Relaxed structures: Ti2N

A uniaxial stress strained Ti2N along [110]. Positive strain is tensile. The atoms and the rest of the lattice relaxed, so that the only stress is the imposed one.

Ti2N (P42/mnm), +0.8% uniaxial strain along [110], relaxed in PBEsol (our DFT code):
{"group": "Cmmm", "cell": {"a": 6.923, "b": 6.989, "c": 2.998}, "sites": [["N", "2a", 0, 0, 0], ["N", "2c", 0, 0.5, 0.5], ["Ti", "4h", 0.2028, 0, 0.5], ["Ti", "4i", 0, 0.297, 0]]}

Ti2N (P42/mnm), +0.8% uniaxial strain along [110], relaxed in LDA (VASP):
{"group": "Cmmm", "cell": {"a": 6.872, "b": 6.936, "c": 2.977}, "sites": [["N", "2a", 0, 0, 0], ["N", "2c", 0, 0.5, 0.5], ["Ti", "4h", 0.2028, 0, 0.5], ["Ti", "4i", 0, 0.2969, 0]]}

Ti2N (P42/mnm), +0.8% uniaxial strain along [110], relaxed in r2SCAN (our DFT code):
{"group": "Cmmm", "cell": {"a": 6.967, "b": 7.035, "c": 3.019}, "sites": [["N", "2a", 0, 0, 0], ["N", "2c", 0, 0.5, 0.5], ["Ti", "4h", 0.2027, 0, 0.5], ["Ti", "4i", 0, 0.2969, 0]]}

Ti2N (P42/mnm), +1.6% uniaxial strain along [110], relaxed in PBEsol (our DFT code):
{"group": "Cmmm", "cell": {"a": 6.913, "b": 7.044, "c": 2.994}, "sites": [["N", "2a", 0, 0, 0], ["N", "2c", 0, 0.5, 0.5], ["Ti", "4h", 0.2025, 0, 0.5], ["Ti", "4i", 0, 0.297, 0]]}

Ti2N (P42/mnm), +1.6% uniaxial strain along [110], relaxed in LDA (VASP):
{"group": "Cmmm", "cell": {"a": 6.862, "b": 6.991, "c": 2.972}, "sites": [["N", "2a", 0, 0, 0], ["N", "2c", 0, 0.5, 0.5], ["Ti", "4h", 0.2026, 0, 0.5], ["Ti", "4i", 0, 0.2969, 0]]}

Ti2N (P42/mnm), +1.6% uniaxial strain along [110], relaxed in r2SCAN (our DFT code):
{"group": "Cmmm", "cell": {"a": 6.956, "b": 7.091, "c": 3.015}, "sites": [["N", "2a", 0, 0, 0], ["N", "2c", 0, 0.5, 0.5], ["Ti", "4h", 0.2025, 0, 0.5], ["Ti", "4i", 0, 0.297, 0]]}

Ti2N (P42/mnm), +2.4% uniaxial strain along [110], relaxed in PBEsol (our DFT code):
{"group": "Cmmm", "cell": {"a": 6.903, "b": 7.1, "c": 2.99}, "sites": [["N", "2a", 0, 0, 0], ["N", "2c", 0, 0.5, 0.5], ["Ti", "4h", 0.2023, 0, 0.5], ["Ti", "4i", 0, 0.297, 0]]}

Ti2N (P42/mnm), +2.4% uniaxial strain along [110], relaxed in LDA (VASP):
{"group": "Cmmm", "cell": {"a": 6.853, "b": 7.046, "c": 2.968}, "sites": [["N", "2a", 0, 0, 0], ["N", "2c", 0, 0.5, 0.5], ["Ti", "4h", 0.2024, 0, 0.5], ["Ti", "4i", 0, 0.297, 0]]}

Ti2N (P42/mnm), +2.4% uniaxial strain along [110], relaxed in r2SCAN (our DFT code):
{"group": "Cmmm", "cell": {"a": 6.945, "b": 7.147, "c": 3.011}, "sites": [["N", "2a", 0, 0, 0], ["N", "2c", 0, 0.5, 0.5], ["Ti", "4h", 0.2022, 0, 0.5], ["Ti", "4i", 0, 0.297, 0]]}

Ti2N (P42/mnm), +2.4% uniaxial strain along [110], other dimensions held, relaxed in PBEsol (our DFT code):
{"group": "Cmmm", "cell": {"a": 6.933, "b": 7.1, "c": 3.003}, "sites": [["N", "2a", 0, 0, 0], ["N", "2c", 0, 0.5, 0.5], ["Ti", "4h", 0.2021, 0, 0.5], ["Ti", "4i", 0, 0.2973, 0]]}

Ti2N (P42/mnm), +2.4% uniaxial strain along [110], other dimensions held, relaxed in LDA (VASP):
{"group": "Cmmm", "cell": {"a": 6.881, "b": 7.046, "c": 2.982}, "sites": [["N", "2a", 0, 0, 0], ["N", "2c", 0, 0.5, 0.5], ["Ti", "4h", 0.2022, 0, 0.5], ["Ti", "4i", 0, 0.2972, 0]]}

Ti2N (P42/mnm), +2.4% uniaxial strain along [110], other dimensions held, relaxed in r2SCAN (our DFT code):
{"group": "Cmmm", "cell": {"a": 6.979, "b": 7.147, "c": 3.023}, "sites": [["N", "2a", 0, 0, 0], ["N", "2c", 0, 0.5, 0.5], ["Ti", "4h", 0.2021, 0, 0.5], ["Ti", "4i", 0, 0.2973, 0]]}
